Computed properties of Cr3W4CN6 (P3m1)

The starting structure is that of WN (P-6m2), with 1/7 of the N replaced by C and 3/7 of the W replaced by Cr in one ordered arrangement.

Structure relaxed by PBEsol in a DFT program. Also run on that structure: the hybrid HSE06. Relaxed separately: the machine-learned potential PET-OMat-S and r2SCAN.

Computing times, on virtual CPUs of a shared AMD EPYC server
Method | k-points | One run
PBEsol | 13×13×2 | 62 s on 1 CPU
r2SCAN | 13×13×2 | 65 s on 1 CPU
HSE06 | 12×12×2 | 2.3 min on 6 CPUs
PET-OMat-S | n/a | under 1 s on 1 CPU
PBEsol+DMFT (w2dynamics) | 18×18×2 | not given
One run is the wall time to compute the 14-atom cell from scratch, at fixed geometry with those k-points, plus any analysis of its bands, orbitals and charges, which differs between methods. DMFT's k-points and times are for primitive cells, which can have fewer atoms, and one run covers its bands and all the iterations of its loop.

The properties listed below are for a state with no moment on Cr. The formation energy's elemental references include diamond-cubic C. HSE06 tends to make a metal's bands too wide and its moments too large, so a GGA is often nearer to measurement. The density of states is a broadened average over interpolated bands, and can be 20% or more from the value at the Fermi level itself.

The crystal is trigonal (P3m1). Its primitive cell in POSCAR format:
Cr3W4CN6
1.0
2.797 0 0
-1.3985 2.4223 0
0 0 19.0673
C N Cr W
1 6 3 4
Direct
0 0 0.4414
0 0 0.9906
0 0 0.1392
0 0 0.2918
0 0 0.5748
0 0 0.7088
0 0 0.8534
0.3333 0.6667 0.5084
0.3333 0.6667 0.6399
0.3333 0.6667 0.9232
0.3333 0.6667 0.0636
0.3333 0.6667 0.2158
0.3333 0.6667 0.3676
0.3333 0.6667 0.7814

Property | Method and value
Formation energy (eV/atom) | PBEsol gives −0.421, PET-OMat-S gives −0.348, r2SCAN gives −0.271
Bulk modulus (GPa) | r2SCAN gives 375
Density of states within 0.4 eV of E_F (states/eV per atom) | PBEsol gives 0.62, r2SCAN gives 0.65, HSE06 gives 0.52
Shear modulus (GPa) | r2SCAN gives 204

At 0 K, PBEsol finds no imaginary vibration at the zone centre, though PET-OMat-S finds it unstable against strain.